Relaxed structures: MgSr2TeO6

The Mg and Te atoms of MgSr2TeO6 were arranged in different patterns on the sites that they share. All patterns used one cell of 20 atoms with 4 of these sites, and the atoms and the lattice relaxed.

MgSr2TeO6 (Fm-3m), relaxed in r2SCAN+D4+SOC:
{"group": "Fm-3m", "cell": {"a": 7.901}, "sites": [["Mg", "4a", 0, 0, 0], ["O", "24e", 0, 0, 0.2583], ["Sr", "8c", 0.25, 0.25, 0.25], ["Te", "4b", 0, 0, 0.5]]}

MgSr2TeO6 (P4/mmm), P4/mmm order with 67% unlike pairs, relaxed in r2SCAN:
{"group": "P4/mmm", "cell": {"a": 5.64, "c": 3.996}, "sites": [["Mg", "1c", 0.5, 0.5, 0], ["O", "1b", 0, 0, 0.5], ["O", "1d", 0.5, 0.5, 0.5], ["O", "4j", 0.2349, 0.2349, 0], ["Sr", "2e", 0, 0.5, 0.5], ["Te", "1a", 0, 0, 0]]}

MgSr2TeO6 (P4/mmm), P4/mmm order with 67% unlike pairs, relaxed in PBEsol:
{"group": "P4/mmm", "cell": {"a": 5.628, "c": 4.002}, "sites": [["Mg", "1c", 0.5, 0.5, 0], ["O", "1b", 0, 0, 0.5], ["O", "1d", 0.5, 0.5, 0.5], ["O", "4j", 0.2364, 0.2364, 0], ["Sr", "2e", 0, 0.5, 0.5], ["Te", "1a", 0, 0, 0]]}

MgSr2TeO6 (P4/mmm), P4/mmm order with 67% unlike pairs, relaxed in r2SCAN+D4+SOC:
{"group": "P4/mmm", "cell": {"a": 5.622, "c": 3.989}, "sites": [["Mg", "1c", 0.5, 0.5, 0], ["O", "1b", 0, 0, 0.5], ["O", "1d", 0.5, 0.5, 0.5], ["O", "4j", 0.2353, 0.2353, 0], ["Sr", "2e", 0, 0.5, 0.5], ["Te", "1a", 0, 0, 0]]}

MgSr2TeO6 (P4/mmm), P4/mmm order with 33% unlike pairs, relaxed in r2SCAN:
{"group": "P4/mmm", "cell": {"a": 3.954, "c": 8.276}, "sites": [["Mg", "1c", 0.5, 0.5, 0], ["O", "2e", 0, 0.5, 0.5], ["O", "2f", 0, 0.5, 0], ["O", "2h", 0.5, 0.5, 0.2763], ["Sr", "2g", 0, 0, 0.1966], ["Te", "1d", 0.5, 0.5, 0.5]]}

MgSr2TeO6 (P4/mmm), P4/mmm order with 33% unlike pairs, relaxed in PBEsol:
{"group": "P4/mmm", "cell": {"a": 3.961, "c": 8.237}, "sites": [["Mg", "1c", 0.5, 0.5, 0], ["O", "2e", 0, 0.5, 0.5], ["O", "2f", 0, 0.5, 0], ["O", "2h", 0.5, 0.5, 0.273], ["Sr", "2g", 0, 0, 0.1977], ["Te", "1d", 0.5, 0.5, 0.5]]}

MgSr2TeO6 (P4/mmm), P4/mmm order with 33% unlike pairs, relaxed in r2SCAN+D4+SOC:
{"group": "P4/mmm", "cell": {"a": 3.946, "c": 8.241}, "sites": [["Mg", "1c", 0.5, 0.5, 0], ["O", "2e", 0, 0.5, 0.5], ["O", "2f", 0, 0.5, 0], ["O", "2h", 0.5, 0.5, 0.2757], ["Sr", "2g", 0, 0, 0.1969], ["Te", "1d", 0.5, 0.5, 0.5]]}
